Relaxed structures: Ti5Nb3

In Ti5Nb3, every Ti atom was replaced by Zr or Hf. Each began in the structure of Ti5Nb3, and the atoms and the lattice relaxed within its symmetry.

Zr5Nb3 (Pm), held on the lattice of Ti5Nb3, relaxed in LDA (VASP):
{"group": "Pm", "cell": {"a": 5.197, "b": 2.712, "c": 9.37, "beta": 90.48}, "sites": [["Nb", "1a", 0.1241, 0, 0.3773], ["Nb", "1b", 0.3791, 0.5, 0.6199], ["Nb", "1b", 0.6221, 0.5, 0.3771], ["Zr", "1a", 0.1189, 0, 0.8718], ["Zr", "1a", 0.8787, 0, 0.6217], ["Zr", "1a", 0.8825, 0, 0.129], ["Zr", "1b", 0.38, 0.5, 0.1299], ["Zr", "1b", 0.6146, 0.5, 0.8733]]}
